Relaxed structures: GaB2Al3As6

In GaB2Al3As6, every As atom was replaced by N, P or Sb. Each began in the structure of GaB2Al3As6, and the atoms and the lattice relaxed within its symmetry.

GaB2Al3P6 (P31m), held on the lattice of GaB2Al3As6, relaxed in PBEsol (VASP):
{"group": "P31m", "cell": {"a": 6.531, "c": 6.327}, "sites": [["Al", "3c", 0, 0.3481, 0.5018], ["B", "2b", "1/3", "2/3", 0.9961], ["Ga", "1a", 0, 0, 0.992], ["P", "1a", 0, 0, 0.6067], ["P", "2b", "1/3", "2/3", 0.6698], ["P", "3c", 0, 0.3784, 0.1067]]}
